Relaxed structures: Sn5Ge7

In Sn5Ge7, every Sn atom was replaced by Si or Pb. Each began in the structure of Sn5Ge7, and the atoms and the lattice relaxed within its symmetry.

Sn5Ge7 (C2), relaxed in PBEsol (VASP):
{"group": "C2", "cell": {"a": 8.863, "b": 8.956, "c": 7.26, "beta": 90.01}, "sites": [["Ge", "2b", 0, 0.082, 0.5], ["Ge", "4c", 0.0818, 0.7267, 0.2906], ["Ge", "4c", 0.0969, 0.5062, 0.738], ["Ge", "4c", 0.221, 0.9077, 0.5025], ["Sn", "2a", 0, 0.8929, 0], ["Sn", "4c", 0.0961, 0.277, 0.2411], ["Sn", "4c", 0.2433, 0.0948, 0.9655]]}

Sn5Ge7 (C2), relaxed in revTPSS (VASP):
{"group": "C2", "cell": {"a": 8.86, "b": 8.961, "c": 7.266, "beta": 90.09}, "sites": [["Ge", "2b", 0, 0.0824, 0.5], ["Ge", "4c", 0.0805, 0.7281, 0.2936], ["Ge", "4c", 0.0974, 0.5058, 0.7392], ["Ge", "4c", 0.2227, 0.9086, 0.5061], ["Sn", "2a", 0, 0.8929, 0], ["Sn", "4c", 0.095, 0.2751, 0.2373], ["Sn", "4c", 0.2445, 0.0947, 0.9616]]}

Sn5Ge7 (C2), relaxed in LDA (CP2K):
{"group": "C2", "cell": {"a": 8.765, "b": 8.837, "c": 7.248, "beta": 90.17}, "sites": [["Ge", "2b", 0, 0.9198, 0.5], ["Ge", "4c", 0.0856, 0.2737, 0.7203], ["Ge", "4c", 0.0938, 0.4943, 0.2621], ["Ge", "4c", 0.2207, 0.0945, 0.5044], ["Sn", "2a", 0, 0.1032, 0], ["Sn", "4c", 0.0987, 0.7226, 0.7505], ["Sn", "4c", 0.2419, 0.9034, 0.023]]}

Si5Ge7 (C2), relaxed in r2SCAN (VASP):
{"group": "C2", "cell": {"a": 8.261, "b": 8.231, "c": 6.961, "beta": 90.16}, "sites": [["Ge", "2b", 0, 0.0851, 0.5], ["Ge", "4c", 0.0822, 0.4973, 0.7541], ["Ge", "4c", 0.1059, 0.7305, 0.2345], ["Ge", "4c", 0.2311, 0.8956, 0.4969], ["Si", "2a", 0, 0.9237, 0], ["Si", "4c", 0.102, 0.2682, 0.2561], ["Si", "4c", 0.2245, 0.104, 0.0134]]}

Si5Ge7 (C2), relaxed in PBEsol (VASP):
{"group": "C2", "cell": {"a": 8.23, "b": 8.193, "c": 6.835, "beta": 90.25}, "sites": [["Ge", "2b", 0, 0.0888, 0.5], ["Ge", "4c", 0.0867, 0.4973, 0.7545], ["Ge", "4c", 0.1034, 0.7305, 0.2458], ["Ge", "4c", 0.2315, 0.8982, 0.509], ["Si", "2a", 0, 0.92, 0], ["Si", "4c", 0.0985, 0.2677, 0.2439], ["Si", "4c", 0.2241, 0.1018, 0.0012]]}

Si5Ge7 (C2), relaxed in LDA (CP2K):
{"group": "C2", "cell": {"a": 8.16, "b": 8.129, "c": 6.791, "beta": 90.17}, "sites": [["Ge", "2b", 0, 0.0881, 0.5], ["Ge", "4c", 0.0859, 0.4976, 0.7534], ["Ge", "4c", 0.1035, 0.7297, 0.2434], ["Ge", "4c", 0.2302, 0.8976, 0.5054], ["Si", "2a", 0, 0.9201, 0], ["Si", "4c", 0.0998, 0.2688, 0.2472], ["Si", "4c", 0.2241, 0.1022, 0.0042]]}

Pb5Ge7 (C2), unstable to distortion according to a learned potential, relaxed in PBEsol (VASP):
{"group": "C2", "cell": {"a": 9.346, "b": 9.382, "c": 6.883, "beta": 92.69}, "sites": [["Ge", "2b", 0, 0.1076, 0.5], ["Ge", "4c", 0.1123, 0.5337, 0.7775], ["Ge", "4c", 0.1172, 0.6727, 0.4015], ["Ge", "4c", 0.2043, 0.9377, 0.4544], ["Pb", "2a", 0, 0.7907, 0], ["Pb", "4c", 0.1092, 0.3203, 0.2269], ["Pb", "4c", 0.1727, 0.0864, 0.8923]]}

Pb5Ge7 (C2), unstable to distortion according to a learned potential, relaxed in LDA (CP2K):
{"group": "C2", "cell": {"a": 9.167, "b": 9.203, "c": 6.869, "beta": 92.29}, "sites": [["Ge", "2b", 0, 0.1026, 0.5], ["Ge", "4c", 0.108, 0.6821, 0.3807], ["Ge", "4c", 0.1125, 0.5266, 0.7771], ["Ge", "4c", 0.211, 0.9366, 0.4676], ["Pb", "2a", 0, 0.8046, 0], ["Pb", "4c", 0.1043, 0.3122, 0.2303], ["Pb", "4c", 0.1825, 0.0889, 0.9013]]}

Pb5Ge7 (C2), held on the lattice of Sn5Ge7, relaxed in r2SCAN (VASP):
{"group": "C2", "cell": {"a": 8.896, "b": 8.965, "c": 7.541, "beta": 90.36}, "sites": [["Ge", "2b", 0, 0.9039, 0.5], ["Ge", "4c", 0.0459, 0.358, 0.6573], ["Ge", "4c", 0.1381, 0.5012, 0.1345], ["Ge", "4c", 0.1758, 0.0923, 0.6302], ["Pb", "2a", 0, 0.1679, 0], ["Pb", "4c", 0.1532, 0.8464, 0.1405], ["Pb", "4c", 0.1792, 0.6663, 0.6991]]}

Pb5Ge7 (C2), held on the lattice of Sn5Ge7, relaxed in PBEsol (VASP):
{"group": "C2", "cell": {"a": 8.825, "b": 8.915, "c": 7.389, "beta": 90.28}, "sites": [["Ge", "2b", 0, 0.8993, 0.5], ["Ge", "4c", 0.0514, 0.3605, 0.6574], ["Ge", "4c", 0.1314, 0.4997, 0.1229], ["Ge", "4c", 0.1775, 0.0915, 0.6335], ["Pb", "2a", 0, 0.167, 0], ["Pb", "4c", 0.1489, 0.844, 0.1403], ["Pb", "4c", 0.1855, 0.6713, 0.7083]]}

Pb5Ge7 (C2), held on the lattice of Sn5Ge7, relaxed in LDA (CP2K):
{"group": "C2", "cell": {"a": 8.739, "b": 8.814, "c": 7.325, "beta": 90.24}, "sites": [["Ge", "2b", 0, 0.8979, 0.5], ["Ge", "4c", 0.0508, 0.3588, 0.6576], ["Ge", "4c", 0.1332, 0.5027, 0.1279], ["Ge", "4c", 0.1789, 0.0902, 0.6269], ["Pb", "2a", 0, 0.1656, 0], ["Pb", "4c", 0.1504, 0.8469, 0.1377], ["Pb", "4c", 0.1815, 0.6696, 0.7082]]}
